Monoclinic Ti2Bi5Se12 from first principles

Ti2Bi5Se12 was built from Ti2Bi5O12 (C2/m) by replacing O by Se.

The DFT code relaxed the cell in r2SCAN, with the DFT code's soft PAW datasets, plane waves to 500 eV, Gaussian smearing of 0.1 eV. A copy was also relaxed with the hybrid HSE06, PBEsol and the machine-learned potential MACE-MPA-0.

Computing times, on virtual CPUs of a shared AMD EPYC server
Method | k-points | One run
r2SCAN | 5×5×4 | 2.7 min on 2 CPUs
PBEsol | 5×5×4 | 90 s on 2 CPUs
r2SCAN+rVV10 | 5×5×4 | 59 s on 4 CPUs
HSE06 | 5×5×4 | 80 s on 16 CPUs
MACE-MPA-0 | n/a | under 1 s on 1 CPU
One run is the wall time to compute the 19-atom cell from scratch, at fixed geometry with those k-points, plus any analysis of its bands, orbitals and charges, which differs between methods.

HSE06 tends to make a metal's bands too wide and its moments too large, so a GGA is often nearer to measurement. The density of states is a broadened average over interpolated bands, and can be 20% or more from the value at the Fermi level itself.

{"space_group": "C2/m (No. 12)", "abc_angstrom": [16.287, 7.426, 9.012], "angles": [90, 105.23, 90], "sites": [["Se", "4i", 0.0192, 0, 0.3251], ["Se", "4i", 0.4986, 0, 0.295], ["Se", "8j", 0.1456, 0.2511, 0.0722], ["Se", "8j", 0.3386, 0.2454, 0.407], ["Ti", "4h", 0, 0.2546, 0.5], ["Bi", "2a", 0, 0, 0], ["Bi", "4i", 0.2866, 0, 0.1427], ["Bi", "4i", 0.3233, 0, 0.6601]]}

Property | r2SCAN | HSE06 | PBEsol | MACE-MPA-0
Formation energy (eV/atom) | −0.588 | −0.542 | −0.509 | −0.541
Volume per atom (Å³) | 27.68 | 27.36 | 26.54 | 28.35
Bulk modulus (GPa) | n/a | n/a | 44 | 45
Density of states within 0.4 eV of E_F (states/eV per atom) | 0.38 | 0.31 | 0.34 | n/a
Shear modulus (GPa) | n/a | n/a | 16 | 13
Debye temperature from elasticity (K) | n/a | n/a | 170 | 154
Highest phonon at Γ (cm⁻¹) | 267 | n/a | 265 | 232

It has no band gap in r2SCAN, and the states at the Fermi level are mainly Se p. It has none in HSE06 either.

At 0 K, r2SCAN finds no imaginary vibration at the zone centre.